Crystal record: InGa3PNAs2 (Pmm2)

InGa3PNAs2 was derived from InGa3P2As2 (P-4m2; itself made from GaAs by substitution) by making a 1 + 1 superlattice of P and N (100) planes (on the ordered crystal's own axes).

The geometry is from r2SCAN (VASP, 520 eV cutoff) under symmetry constraints. Single-point runs followed with the hybrid HSE06 (VASP). Values from PBEsol (VASP) follow a separate relaxation.

Computing times, on virtual CPUs of a shared Intel Xeon server
Method | k-points | One run
r2SCAN (VASP) | 10×10×4 | 4.1 min on 4 CPUs
PBEsol (VASP) | 10×10×4 | 3.6 min on 2 CPUs
rMS-RPBEl (VASP) | 10×10×4 | 4.4 min on 4 CPUs
HSE06 (VASP) | 10×10×4 | 54 min on 16 CPUs
One run is the wall time to compute the 8-atom cell from scratch, at fixed geometry with those k-points, plus any analysis of its bands, orbitals and charges, which differs between methods. HSE06 (VASP) takes its exact exchange from every second k-point along each axis.

The formation energy's elemental references include orthorhombic P. The density of states is a broadened average over interpolated bands, and can be 20% or more from the value at the Fermi level itself.

The crystal is orthorhombic (Pmm2). Its primitive cell in JSON:
{"lattice_angstrom": [[-3.8435, 0.0, 0.0], [0.0, 0.0, -3.8459], [0.0, -10.8393, 0.0]], "species": ["N", "P", "Ga", "Ga", "Ga", "As", "As", "In"], "fractional": [[0.5, 0.0, 0.114], [0.0, 0.5, 0.9057], [0.0, 0.0, 0.7809], [0.5, 0.5, 0.0304], [0.0, 0.0, 0.1999], [0.0, 0.5, 0.3329], [0.5, 0.0, 0.6468], [0.5, 0.5, 0.4893]]}

Property | r2SCAN | HSE06 | PBEsol
Band gap (eV) | 0.14 | 0.54 | 0.00
Formation energy (eV/atom) | −0.256 | n/a | −0.148
Volume per atom (Å³) | 20.03 | n/a | 19.89
Density of states within 0.4 eV of E_F (states/eV per atom) | n/a | n/a | 0.09

The r2SCAN gap is so narrow that the bands may be crossed or inverted.

At 0 K, the machine-learned potential PET-OMat-S finds no imaginary vibration in a supercell of 32 atoms.